Relaxed structures: Rh5AuIn4

One point defect at a time was put into Rh5AuIn4: In vacancy (14-fold site); Au vacancy; Rh-on-Au antisite. The perfect cell has 40 atoms. Its lattice was held, and the atoms relaxed.

Rh5AuIn4 (P4/mmm), relaxed in r2SCAN:
{"group": "P4/mmm", "cell": {"a": 3.203, "c": 15.895}, "sites": [["Au", "1d", 0.5, 0.5, 0.5], ["In", "2h", 0.5, 0.5, 0.1013], ["In", "2h", 0.5, 0.5, 0.3049], ["Rh", "1a", 0, 0, 0], ["Rh", "2g", 0, 0, 0.1995], ["Rh", "2g", 0, 0, 0.397]]}

Rh5AuIn4 (P4/mmm), relaxed in PBEsol:
{"group": "P4/mmm", "cell": {"a": 3.189, "c": 15.781}, "sites": [["Au", "1d", 0.5, 0.5, 0.5], ["In", "2h", 0.5, 0.5, 0.1015], ["In", "2h", 0.5, 0.5, 0.3053], ["Rh", "1a", 0, 0, 0], ["Rh", "2g", 0, 0, 0.2], ["Rh", "2g", 0, 0, 0.3984]]}

A neutral In vacancy (14-fold site) in Rh5AuIn4 (P4/mmm), 40-atom cell, relaxed in r2SCAN:
{"group": "I4mm", "cell": {"a": 6.406, "c": 31.79}, "sites": [["Au", "2a", 0, 0, 0.503], ["Au", "2a", 0, 0, 0.9938], ["Au", "4b", 0, 0.5, 0.4975], ["In", "2a", 0, 0, 0.0997], ["In", "2a", 0, 0, 0.2004], ["In", "2a", 0, 0, 0.3057], ["In", "2a", 0, 0, 0.5955], ["In", "2a", 0, 0, 0.7005], ["In", "2a", 0, 0, 0.8023], ["In", "2a", 0, 0, 0.9059], ["In", "4b", 0, 0.5, 0.097], ["In", "4b", 0, 0.5, 0.2], ["In", "4b", 0, 0.5, 0.3018], ["In", "4b", 0, 0.5, 0.4012], ["Rh", "8c", 0.2248, 0.2248, 0.4465], ["Rh", "8c", 0.2401, 0.2401, 0.0502], ["Rh", "8c", 0.2467, 0.2467, 0.8511], ["Rh", "8c", 0.2481, 0.2481, 0.6502], ["Rh", "8c", 0.249, 0.249, 0.2509]]}

A neutral In vacancy (14-fold site) in Rh5AuIn4 (P4/mmm), 40-atom cell, relaxed in PBEsol:
{"group": "I4mm", "cell": {"a": 6.377, "c": 31.561}, "sites": [["Au", "2a", 0, 0, 0.5035], ["Au", "2a", 0, 0, 0.9933], ["Au", "4b", 0, 0.5, 0.4976], ["In", "2a", 0, 0, 0.0998], ["In", "2a", 0, 0, 0.2002], ["In", "2a", 0, 0, 0.3056], ["In", "2a", 0, 0, 0.5949], ["In", "2a", 0, 0, 0.7005], ["In", "2a", 0, 0, 0.8026], ["In", "2a", 0, 0, 0.9058], ["In", "4b", 0, 0.5, 0.0967], ["In", "4b", 0, 0.5, 0.1999], ["In", "4b", 0, 0.5, 0.302], ["In", "4b", 0, 0.5, 0.4016], ["Rh", "8c", 0.2248, 0.2248, 0.4474], ["Rh", "8c", 0.2382, 0.2382, 0.0492], ["Rh", "8c", 0.2474, 0.2474, 0.8516], ["Rh", "8c", 0.2475, 0.2475, 0.6499], ["Rh", "8c", 0.2489, 0.2489, 0.2509]]}

A neutral Au vacancy in Rh5AuIn4 (P4/mmm), 40-atom cell, relaxed in r2SCAN:
{"group": "I4/mmm", "cell": {"a": 6.406, "c": 31.79}, "sites": [["Au", "2a", 0, 0, 0], ["Au", "4c", 0, 0.5, 0], ["In", "4e", 0, 0, 0.0936], ["In", "4e", 0, 0, 0.1988], ["In", "4e", 0, 0, 0.3015], ["In", "4e", 0, 0, 0.4031], ["In", "8g", 0, 0.5, 0.0962], ["In", "8g", 0, 0.5, 0.1988], ["Rh", "8f", 0.25, 0.25, 0.25], ["Rh", "16m", 0.2418, 0.2418, 0.4512], ["Rh", "16m", 0.2485, 0.2485, 0.1492]]}

A neutral Au vacancy in Rh5AuIn4 (P4/mmm), 40-atom cell, relaxed in PBEsol:
{"group": "I4/mmm", "cell": {"a": 6.377, "c": 31.561}, "sites": [["Au", "2a", 0, 0, 0], ["Au", "4c", 0, 0.5, 0], ["In", "4e", 0, 0, 0.0922], ["In", "4e", 0, 0, 0.1988], ["In", "4e", 0, 0, 0.3017], ["In", "4e", 0, 0, 0.4026], ["In", "8g", 0, 0.5, 0.0958], ["In", "8g", 0, 0.5, 0.1987], ["Rh", "8f", 0.25, 0.25, 0.25], ["Rh", "16m", 0.238, 0.238, 0.4525], ["Rh", "16m", 0.2475, 0.2475, 0.1487]]}

A neutral Rh-on-Au antisite in Rh5AuIn4 (P4/mmm), 40-atom cell, relaxed in r2SCAN:
{"group": "I4/mmm", "cell": {"a": 6.406, "c": 31.79}, "sites": [["Au", "2a", 0, 0, 0], ["Au", "4c", 0, 0.5, 0], ["In", "4e", 0, 0, 0.0957], ["In", "4e", 0, 0, 0.1992], ["In", "4e", 0, 0, 0.301], ["In", "4e", 0, 0, 0.4023], ["In", "8g", 0, 0.5, 0.0968], ["In", "8g", 0, 0.5, 0.1991], ["Rh", "2b", 0, 0, 0.5], ["Rh", "8f", 0.25, 0.25, 0.25], ["Rh", "16m", 0.2427, 0.2427, 0.4508], ["Rh", "16m", 0.2488, 0.2488, 0.1495]]}

A neutral Rh-on-Au antisite in Rh5AuIn4 (P4/mmm), 40-atom cell, relaxed in PBEsol:
{"group": "I4/mmm", "cell": {"a": 6.377, "c": 31.561}, "sites": [["Au", "2a", 0, 0, 0], ["Au", "4c", 0, 0.5, 0], ["In", "4e", 0, 0, 0.0957], ["In", "4e", 0, 0, 0.1991], ["In", "4e", 0, 0, 0.3011], ["In", "4e", 0, 0, 0.4026], ["In", "8g", 0, 0.5, 0.0967], ["In", "8g", 0, 0.5, 0.199], ["Rh", "2b", 0, 0, 0.5], ["Rh", "8f", 0.25, 0.25, 0.25], ["Rh", "16m", 0.2432, 0.2432, 0.4514], ["Rh", "16m", 0.2488, 0.2488, 0.1492]]}
